Relaxed structures: Pb2ZrTiO6

Biaxial strain was applied to Pb2ZrTiO6 in the (001) plane. Positive strain is tensile. The atoms and the rest of the lattice relaxed, so that the only stress is the imposed one.

Pb2ZrTiO6 (I4mm), -0.8% biaxial strain in the (001) plane, relaxed in PBEsol (VASP):
{"group": "I4mm", "cell": {"a": 5.624, "c": 8.398}, "sites": [["O", "2a", 0, 0, 0.0008], ["O", "2a", 0, 0, 0.5171], ["O", "8c", 0.2425, 0.2425, 0.7462], ["Pb", "4b", 0, 0.5, 0.059], ["Ti", "2a", 0, 0, 0.7838], ["Zr", "2a", 0, 0, 0.2856]]}

Pb2ZrTiO6 (I4mm), -1.6% biaxial strain in the (001) plane, relaxed in PBEsol (VASP):
{"group": "I4mm", "cell": {"a": 5.579, "c": 8.534}, "sites": [["O", "2a", 0, 0, 0.5157], ["O", "2a", 0, 0, 0.9991], ["O", "8c", 0.2425, 0.2425, 0.7448], ["Pb", "4b", 0, 0.5, 0.0606], ["Ti", "2a", 0, 0, 0.7864], ["Zr", "2a", 0, 0, 0.2888]]}

Pb2ZrTiO6 (I4mm), -2.4% biaxial strain in the (001) plane, relaxed in PBEsol (VASP):
{"group": "I4mm", "cell": {"a": 5.533, "c": 8.729}, "sites": [["O", "2a", 0, 0, 0.5134], ["O", "2a", 0, 0, 0.996], ["O", "8c", 0.2426, 0.2426, 0.7431], ["Pb", "4b", 0, 0.5, 0.0633], ["Ti", "2a", 0, 0, 0.7893], ["Zr", "2a", 0, 0, 0.2926]]}

Pb2ZrTiO6 (I4mm), -2.4% biaxial strain in the (001) plane, other dimensions held, relaxed in PBEsol (VASP):
{"group": "I4mm", "cell": {"a": 5.533, "c": 8.298}, "sites": [["O", "2a", 0, 0, 0.0051], ["O", "2a", 0, 0, 0.5205], ["O", "8c", 0.2422, 0.2422, 0.747], ["Pb", "4b", 0, 0.5, 0.0533], ["Ti", "2a", 0, 0, 0.7844], ["Zr", "2a", 0, 0, 0.2858]]}
